Relaxed structures: FePt

Hydrostatic pressure was applied to FePt. The atoms and the lattice relaxed at each pressure.

FePt (P4/mmm), at 3 GPa, spin-polarized, relaxed in r2SCAN (our DFT code):
{"group": "P4/mmm", "cell": {"a": 2.718, "c": 3.717}, "sites": [["Fe", "1a", 0, 0, 0], ["Pt", "1d", 0.5, 0.5, 0.5]]}

FePt (P4/mmm), at 3 GPa, spin-polarized, relaxed in PBEsol (our DFT code):
{"group": "P4/mmm", "cell": {"a": 2.674, "c": 3.705}, "sites": [["Fe", "1a", 0, 0, 0], ["Pt", "1d", 0.5, 0.5, 0.5]]}

FePt (P4/mmm), at 3 GPa, spin-polarized, relaxed in LDA (VASP):
{"group": "P4/mmm", "cell": {"a": 2.654, "c": 3.671}, "sites": [["Fe", "1a", 0, 0, 0], ["Pt", "1d", 0.5, 0.5, 0.5]]}

FePt (P4/mmm), at 3 GPa, spin-polarized, relaxed in OFR2 (VASP):
{"group": "P4/mmm", "cell": {"a": 2.682, "c": 3.717}, "sites": [["Fe", "1a", 0, 0, 0], ["Pt", "1d", 0.5, 0.5, 0.5]]}

FePt (P4/mmm), at 3 GPa, spin-polarized, relaxed in SCAN (VASP):
{"group": "P4/mmm", "cell": {"a": 2.684, "c": 3.693}, "sites": [["Fe", "1a", 0, 0, 0], ["Pt", "1d", 0.5, 0.5, 0.5]]}

FePt (P4/mmm), at 3 GPa, spin-polarized, relaxed in HSE06 (our DFT code):
{"group": "P4/mmm", "cell": {"a": 2.729, "c": 3.751}, "sites": [["Fe", "1a", 0, 0, 0], ["Pt", "1d", 0.5, 0.5, 0.5]]}

FePt (P4/mmm), at 6 GPa, spin-polarized, relaxed in r2SCAN (our DFT code):
{"group": "P4/mmm", "cell": {"a": 2.707, "c": 3.701}, "sites": [["Fe", "1a", 0, 0, 0], ["Pt", "1d", 0.5, 0.5, 0.5]]}

FePt (P4/mmm), at 6 GPa, spin-polarized, relaxed in PBEsol (our DFT code):
{"group": "P4/mmm", "cell": {"a": 2.664, "c": 3.69}, "sites": [["Fe", "1a", 0, 0, 0], ["Pt", "1d", 0.5, 0.5, 0.5]]}

FePt (P4/mmm), at 6 GPa, spin-polarized, relaxed in LDA (VASP):
{"group": "P4/mmm", "cell": {"a": 2.645, "c": 3.657}, "sites": [["Fe", "1a", 0, 0, 0], ["Pt", "1d", 0.5, 0.5, 0.5]]}

FePt (P4/mmm), at 6 GPa, spin-polarized, relaxed in OFR2 (VASP):
{"group": "P4/mmm", "cell": {"a": 2.671, "c": 3.703}, "sites": [["Fe", "1a", 0, 0, 0], ["Pt", "1d", 0.5, 0.5, 0.5]]}

FePt (P4/mmm), at 6 GPa, spin-polarized, relaxed in SCAN (VASP):
{"group": "P4/mmm", "cell": {"a": 2.673, "c": 3.681}, "sites": [["Fe", "1a", 0, 0, 0], ["Pt", "1d", 0.5, 0.5, 0.5]]}

FePt (P4/mmm), at 6 GPa, spin-polarized, relaxed in HSE06 (our DFT code):
{"group": "P4/mmm", "cell": {"a": 2.718, "c": 3.733}, "sites": [["Fe", "1a", 0, 0, 0], ["Pt", "1d", 0.5, 0.5, 0.5]]}

FePt (P4/mmm), at 12 GPa, spin-polarized, relaxed in r2SCAN (our DFT code):
{"group": "P4/mmm", "cell": {"a": 2.686, "c": 3.672}, "sites": [["Fe", "1a", 0, 0, 0], ["Pt", "1d", 0.5, 0.5, 0.5]]}

FePt (P4/mmm), at 12 GPa, spin-polarized, relaxed in PBEsol (our DFT code):
{"group": "P4/mmm", "cell": {"a": 2.646, "c": 3.66}, "sites": [["Fe", "1a", 0, 0, 0], ["Pt", "1d", 0.5, 0.5, 0.5]]}

FePt (P4/mmm), at 12 GPa, spin-polarized, relaxed in LDA (VASP):
{"group": "P4/mmm", "cell": {"a": 2.627, "c": 3.628}, "sites": [["Fe", "1a", 0, 0, 0], ["Pt", "1d", 0.5, 0.5, 0.5]]}

FePt (P4/mmm), at 12 GPa, spin-polarized, relaxed in OFR2 (VASP):
{"group": "P4/mmm", "cell": {"a": 2.652, "c": 3.674}, "sites": [["Fe", "1a", 0, 0, 0], ["Pt", "1d", 0.5, 0.5, 0.5]]}

FePt (P4/mmm), at 12 GPa, spin-polarized, relaxed in SCAN (VASP):
{"group": "P4/mmm", "cell": {"a": 2.651, "c": 3.662}, "sites": [["Fe", "1a", 0, 0, 0], ["Pt", "1d", 0.5, 0.5, 0.5]]}

FePt (P4/mmm), at 12 GPa, spin-polarized, relaxed in HSE06 (our DFT code):
{"group": "P4/mmm", "cell": {"a": 2.697, "c": 3.7}, "sites": [["Fe", "1a", 0, 0, 0], ["Pt", "1d", 0.5, 0.5, 0.5]]}
